Crystal record: LuHfZr2N4 (P2/m)

LuHfZr2N4 was modelled from ScHfZr2N4 (P2/m) by replacing Sc by Lu.

The geometry is from PBEsol (420 eV cutoff) under symmetry constraints. Values from the machine-learned potential SevenNet-l3i5 and r2SCAN follow a separate relaxation.

Computing times, on virtual CPUs of a shared AMD EPYC server
Method | k-points | One run
PBEsol | 7×12×7 | 68 s on 1 CPU
r2SCAN | 7×12×7 | 55 s on 1 CPU
HSE06 | 6×10×6 | 63 s on 6 CPUs
SevenNet-l3i5 | n/a | under 1 s on 1 CPU
One run is the wall time to compute the 8-atom cell from scratch, at fixed geometry with those k-points, plus any analysis of its bands, orbitals and charges, which differs between methods.

The density of states is a broadened average over interpolated bands, and can be 20% or more from the value at the Fermi level itself.

The crystal is monoclinic (P2/m). Its primitive cell in extended XYZ format, in Å:
8
Lattice="5.593 0 -0.0018 0 3.2275 0 -1.857 0 5.2796" pbc="T T T"
N 0.041 0 3.979
N 3.695 0 1.298
N 0.972 1.614 1.33
N 2.764 1.614 3.948
Lu 0 0 0
Zr -0.928 1.614 2.64
Zr 1.868 0 2.639
Hf 2.797 1.614 -0.001

Property | PBEsol | SevenNet-l3i5 | r2SCAN
Formation energy (eV/atom) | −1.938 | −1.787 | −1.977
Volume per atom (Å³) | 11.91 | 12.33 | 12.16
Bulk modulus (GPa) | 253 | 242 | 248
Density of states at E_F (states/eV per atom) | 0.27 | n/a | 0.27
Shear modulus (GPa) | 170 | 126 | 171
Debye temperature from elasticity (K) | 585 | 510 | 589
Highest phonon at Γ (cm⁻¹) | 561 | 498 | 558

It has no band gap in PBEsol. It has none in HSE06 either.

At 0 K, PBEsol finds no imaginary vibration at the zone centre.